Relaxed structures: NiSi

In NiSi, every Ni atom was replaced by Co, Pd or Pt. Each began in the structure of NiSi, and the atoms and the lattice relaxed within its symmetry.

NiSi (C2/m), relaxed in N12 (VASP):
{"group": "C2/m", "cell": {"a": 10.997, "b": 3.662, "c": 4.786, "beta": 102.53}, "sites": [["Ni", "2a", 0, 0, 0], ["Ni", "2c", 0, 0, 0.5], ["Ni", "4i", 0.2131, 0, 0.3293], ["Si", "4i", 0.0721, 0.5, 0.2929], ["Si", "4i", 0.1879, 0, 0.8359]]}

NiSi (C2/m), relaxed in r2SCAN+SOC (our DFT code):
{"group": "C2/m", "cell": {"a": 11.12, "b": 3.689, "c": 4.743, "beta": 102.94}, "sites": [["Ni", "2a", 0, 0, 0], ["Ni", "2c", 0, 0, 0.5], ["Ni", "4i", 0.2111, 0, 0.3292], ["Si", "4i", 0.0739, 0.5, 0.3018], ["Si", "4i", 0.1894, 0, 0.8332]]}

NiSi (C2/m), relaxed in optB88-vdW (CP2K):
{"group": "C2/m", "cell": {"a": 11.292, "b": 3.706, "c": 4.824, "beta": 102.85}, "sites": [["Ni", "2a", 0, 0, 0], ["Ni", "2c", 0, 0, 0.5], ["Ni", "4i", 0.2133, 0, 0.3258], ["Si", "4i", 0.0737, 0.5, 0.2995], ["Si", "4i", 0.1877, 0, 0.833]]}

CoSi (C2/m), relaxed in N12 (VASP):
{"group": "C2/m", "cell": {"a": 10.845, "b": 3.604, "c": 4.791, "beta": 101.5}, "sites": [["Co", "2a", 0, 0, 0], ["Co", "2c", 0, 0, 0.5], ["Co", "4i", 0.2074, 0, 0.3266], ["Si", "4i", 0.0724, 0.5, 0.288], ["Si", "4i", 0.1867, 0, 0.8327]]}

PdSi (C2/m), unstable to distortion according to a learned potential, relaxed in r2SCAN (our DFT code):
{"group": "C2/m", "cell": {"a": 12.425, "b": 3.575, "c": 5.855, "beta": 110.72}, "sites": [["Pd", "2a", 0, 0, 0], ["Pd", "2c", 0, 0, 0.5], ["Pd", "4i", 0.2436, 0, 0.3091], ["Si", "4i", 0.0889, 0.5, 0.3095], ["Si", "4i", 0.1769, 0, 0.8707]]}

PdSi (C2/m), unstable to distortion according to a learned potential, relaxed in PBEsol (our DFT code):
{"group": "C2/m", "cell": {"a": 12.35, "b": 3.562, "c": 5.79, "beta": 110.11}, "sites": [["Pd", "2a", 0, 0, 0], ["Pd", "2c", 0, 0, 0.5], ["Pd", "4i", 0.2423, 0, 0.3093], ["Si", "4i", 0.0889, 0.5, 0.31], ["Si", "4i", 0.1761, 0, 0.8677]]}

PdSi (C2/m), unstable to distortion according to a learned potential, relaxed in N12 (VASP):
{"group": "C2/m", "cell": {"a": 11.999, "b": 3.486, "c": 6.004, "beta": 110.81}, "sites": [["Pd", "2a", 0, 0, 0], ["Pd", "2c", 0, 0, 0.5], ["Pd", "4i", 0.2492, 0, 0.3161], ["Si", "4i", 0.0879, 0.5, 0.3], ["Si", "4i", 0.1758, 0, 0.8805]]}

PdSi (C2/m), unstable to distortion according to a learned potential, relaxed in HSE06 (our DFT code):
{"group": "C2/m", "cell": {"a": 12.291, "b": 3.567, "c": 5.856, "beta": 110.51}, "sites": [["Pd", "2a", 0, 0, 0], ["Pd", "2c", 0, 0, 0.5], ["Pd", "4i", 0.245, 0, 0.311], ["Si", "4i", 0.0885, 0.5, 0.3052], ["Si", "4i", 0.1765, 0, 0.8723]]}

PtSi (C2/m), unstable to distortion according to a learned potential, relaxed in r2SCAN (our DFT code):
{"group": "C2/m", "cell": {"a": 13.513, "b": 3.569, "c": 5.591, "beta": 110.78}, "sites": [["Pt", "2a", 0, 0, 0], ["Pt", "2c", 0, 0, 0.5], ["Pt", "4i", 0.2315, 0, 0.1776], ["Si", "4i", 0.0905, 0.5, 0.8412], ["Si", "4i", 0.1817, 0, 0.5402]]}

PtSi (C2/m), unstable to distortion according to a learned potential, relaxed in PBEsol (our DFT code):
{"group": "C2/m", "cell": {"a": 13.574, "b": 3.573, "c": 5.555, "beta": 112.58}, "sites": [["Pt", "2a", 0, 0, 0], ["Pt", "2c", 0, 0, 0.5], ["Pt", "4i", 0.2316, 0, 0.1746], ["Si", "4i", 0.0909, 0.5, 0.8457], ["Si", "4i", 0.1803, 0, 0.5337]]}

PtSi (C2/m), unstable to distortion according to a learned potential, relaxed in N12 (VASP):
{"group": "C2/m", "cell": {"a": 13.573, "b": 3.413, "c": 5.594, "beta": 109.81}, "sites": [["Pt", "2a", 0, 0, 0], ["Pt", "2c", 0, 0, 0.5], ["Pt", "4i", 0.2254, 0, 0.1747], ["Si", "4i", 0.0949, 0.5, 0.8368], ["Si", "4i", 0.1797, 0, 0.5418]]}

PtSi (C2/m), unstable to distortion according to a learned potential, relaxed in r2SCAN+SOC (our DFT code):
{"group": "C2/m", "cell": {"a": 13.458, "b": 3.575, "c": 5.579, "beta": 110.44}, "sites": [["Pt", "2a", 0, 0, 0], ["Pt", "2c", 0, 0, 0.5], ["Pt", "4i", 0.2312, 0, 0.1769], ["Si", "4i", 0.09, 0.5, 0.8396], ["Si", "4i", 0.1823, 0, 0.5423]]}

PtSi (C2/m), unstable to distortion according to a learned potential, relaxed in HSE06 (our DFT code):
{"group": "C2/m", "cell": {"a": 13.54, "b": 3.506, "c": 5.587, "beta": 110.35}, "sites": [["Pt", "2a", 0, 0, 0], ["Pt", "2c", 0, 0, 0.5], ["Pt", "4i", 0.2288, 0, 0.1752], ["Si", "4i", 0.0926, 0.5, 0.8392], ["Si", "4i", 0.181, 0, 0.5405]]}

PdSi (C2/m), held on the lattice of NiSi, relaxed in r2SCAN (our DFT code):
{"group": "C2/m", "cell": {"a": 11.112, "b": 3.691, "c": 4.744, "beta": 102.93}, "sites": [["Pd", "2a", 0, 0, 0], ["Pd", "2c", 0, 0, 0.5], ["Pd", "4i", 0.2246, 0, 0.3222], ["Si", "4i", 0.0774, 0.5, 0.2984], ["Si", "4i", 0.1894, 0, 0.8387]]}

PdSi (C2/m), held on the lattice of NiSi, relaxed in PBEsol (our DFT code):
{"group": "C2/m", "cell": {"a": 11.082, "b": 3.682, "c": 4.746, "beta": 102.63}, "sites": [["Pd", "2a", 0, 0, 0], ["Pd", "2c", 0, 0, 0.5], ["Pd", "4i", 0.2247, 0, 0.3226], ["Si", "4i", 0.0776, 0.5, 0.2967], ["Si", "4i", 0.1886, 0, 0.8387]]}

PdSi (C2/m), held on the lattice of NiSi, relaxed in N12 (VASP):
{"group": "C2/m", "cell": {"a": 10.998, "b": 3.662, "c": 4.786, "beta": 102.53}, "sites": [["Pd", "2a", 0, 0, 0], ["Pd", "2c", 0, 0, 0.5], ["Pd", "4i", 0.2289, 0, 0.3232], ["Si", "4i", 0.0767, 0.5, 0.291], ["Si", "4i", 0.1882, 0, 0.8442]]}

PdSi (C2/m), held on the lattice of NiSi, relaxed in HSE06 (our DFT code):
{"group": "C2/m", "cell": {"a": 11.133, "b": 3.66, "c": 4.747, "beta": 102.49}, "sites": [["Pd", "2a", 0, 0, 0], ["Pd", "2c", 0, 0, 0.5], ["Pd", "4i", 0.2234, 0, 0.3214], ["Si", "4i", 0.0779, 0.5, 0.298], ["Si", "4i", 0.1881, 0, 0.8386]]}
